Tetragonal DyCo8NiSi2 from first principles

The starting structure is that of TbCo9Si2 (I41/amd), with Tb replaced by Dy, and the Co on one of its sites replaced by Ni.

VASP relaxed the atoms and the lattice in PBE, with PBE PAW potentials (Si, Co, Ni_pv, Dy_3), a 520 eV cutoff, Gaussian smearing of 0.1 eV and 5×5×5 k-points along the computed cell's own vectors. The spins are collinear and spin–orbit coupling is left out, so no moment has an orbital part. An atom's moment is the part within a sphere round it, so the atoms' moments needn't add up to the cell's. In a test, such moments on V to Ni lay typically 0.2 to 0.4 μB from measured ordered moments.

Computing times, on virtual CPUs of a shared server
Method | k-points | Work | Runs | Total CPU time
PBE (VASP) | 5×5×5 | 1 cell of 24 atoms, relaxed | 2 | 1.9 h
A total includes any relaxation, mostly from another method's geometry, and further runs for band edges, spin states, other properties or references, whose cells and meshes can differ.

The 4f electrons of Dy are frozen in the core, as in Dy³⁺, so no computed moment includes theirs. By Hund's rules the free ion has 10 μB, from spin and orbit together, and a crystal's field can lower that. The PBE formation energy is against the pure elements, each relaxed by the same method, and has no fitted corrections. In a test on known compounds, such values lay typically 0.05 eV per atom from measured enthalpies, and over 0.18 in one case of ten. It doesn't show whether the crystal is stable against other compounds.

The crystal is tetragonal, I41/amd (No. 141, origin choice 1), with a = 9.642 Å, c = 6.265 Å. These and the sites are of the conventional cell, and the computed one has 24 atoms.

Element | Site | Position | Spin moment in PBE, without the 4f electrons of Dy (μB)
Si | 8c | 0, 1/4, 0.1250 | −0.05
Co | 32i | 0.2071, 0.1236, 0.1902 | 1.06
Ni | 4a | 0, 0, 0 | 0.16
Dy | 4b | 0, 0, 1/2 | −0.19

Net spin moment of the 24-atom cell, without the 4f electrons of Dy: PBE gives 16.23 μB
Formation energy: PBE gives −0.340 eV/atom
Volume: PBE gives 12.13 Å³ per atom

In PBE the state given has parallel spins, and no gap or one of under 0.1 eV. Its spins started with sizes of 2.5 μB on Co and 1.5 μB on Ni. The crystal was relaxed from a start with parallel spins. No other order was tried, so the true one is left open. The relaxation kept the symmetry of the atoms and their starting spins. Any distortions of under 0.02 Å were then averaged out.